Relaxed structures: In3GaAl2P6

In In3GaAl2P6, a fraction x of the Al atoms was replaced by Sc. Every composition used one cell of 12 atoms with 2 of these sites, and the atoms and the lattice relaxed.

In3GaAl2P6 (C222), relaxed in HSE06 (VASP):
{"group": "C222", "cell": {"a": 5.665, "b": 17.012, "c": 5.694}, "sites": [["Al", "4g", 0, 0.3334, 0], ["Ga", "2a", 0, 0, 0], ["In", "2c", 0, 0.5, 0.5], ["In", "4h", 0, 0.1667, 0.5], ["P", "4k", 0.25, 0.25, 0.228], ["P", "8l", 0.2497, 0.4166, 0.7712]]}

In3GaAl2P6 (C222), relaxed in MS0 (VASP):
{"group": "C222", "cell": {"a": 5.684, "b": 17.034, "c": 5.718}, "sites": [["Al", "4g", 0, 0.3334, 0], ["Ga", "2a", 0, 0, 0], ["In", "2c", 0, 0.5, 0.5], ["In", "4h", 0, 0.1666, 0.5], ["P", "4k", 0.25, 0.25, 0.2275], ["P", "8l", 0.2496, 0.4165, 0.7717]]}

In3GaScAlP6 (C2), relaxed in PBEsol (VASP):
{"group": "C2", "cell": {"a": 5.765, "b": 17.378, "c": 5.651, "beta": 90.01}, "sites": [["Al", "2a", 0, 0.3359, 0], ["Ga", "2a", 0, 0.9972, 0], ["In", "2b", 0, 0.166, 0.5], ["In", "2b", 0, 0.4974, 0.5], ["In", "2b", 0, 0.8362, 0.5], ["P", "4c", 0.2376, 0.2553, 0.238], ["P", "4c", 0.2386, 0.078, 0.7642], ["P", "4c", 0.2496, 0.9168, 0.2251], ["Sc", "2a", 0, 0.6671, 0]]}

In3GaScAlP6 (C2), relaxed in r2SCAN (VASP):
{"group": "C2", "cell": {"a": 5.782, "b": 17.42, "c": 5.693, "beta": 90.0}, "sites": [["Al", "2a", 0, 0.6642, 0], ["Ga", "2a", 0, 0.0029, 0], ["In", "2b", 0, 0.1635, 0.5], ["In", "2b", 0, 0.5029, 0.5], ["In", "2b", 0, 0.8337, 0.5], ["P", "4c", 0.2367, 0.7443, 0.7617], ["P", "4c", 0.2379, 0.9222, 0.2372], ["P", "4c", 0.2498, 0.5834, 0.2244], ["Sc", "2a", 0, 0.3329, 0]]}

In3GaScAlP6 (C2), relaxed in MS0 (VASP):
{"group": "C2", "cell": {"a": 5.798, "b": 17.454, "c": 5.721, "beta": 90.0}, "sites": [["Al", "2a", 0, 0.664, 0], ["Ga", "2a", 0, 0.0041, 0], ["In", "2b", 0, 0.1633, 0.5], ["In", "2b", 0, 0.5023, 0.5], ["In", "2b", 0, 0.8333, 0.5], ["P", "4c", 0.2358, 0.9225, 0.2382], ["P", "4c", 0.2363, 0.7439, 0.7611], ["P", "4c", 0.2487, 0.5835, 0.2252], ["Sc", "2a", 0, 0.3333, 0]]}

In3GaSc2P6 (C222), relaxed in PBEsol (VASP):
{"group": "C222", "cell": {"a": 5.829, "b": 17.647, "c": 5.721}, "sites": [["Ga", "2a", 0, 0, 0], ["In", "2c", 0, 0.5, 0.5], ["In", "4h", 0, 0.1618, 0.5], ["P", "4k", 0.25, 0.25, 0.2552], ["P", "8l", 0.2404, 0.0786, 0.7682], ["Sc", "4g", 0, 0.333, 0]]}

In3GaSc2P6 (C222), relaxed in r2SCAN (VASP):
{"group": "C222", "cell": {"a": 5.863, "b": 17.702, "c": 5.768}, "sites": [["Ga", "2a", 0, 0, 0], ["In", "2c", 0, 0.5, 0.5], ["In", "4h", 0, 0.162, 0.5], ["P", "4k", 0.25, 0.25, 0.2554], ["P", "8l", 0.2393, 0.0784, 0.7669], ["Sc", "4g", 0, 0.3335, 0]]}

In3GaSc2P6 (C222), relaxed in MS0 (VASP):
{"group": "C222", "cell": {"a": 5.889, "b": 17.756, "c": 5.807}, "sites": [["Ga", "2a", 0, 0, 0], ["In", "2c", 0, 0.5, 0.5], ["In", "4h", 0, 0.163, 0.5], ["P", "4k", 0.25, 0.25, 0.2548], ["P", "8l", 0.2376, 0.0781, 0.7647], ["Sc", "4g", 0, 0.3347, 0]]}
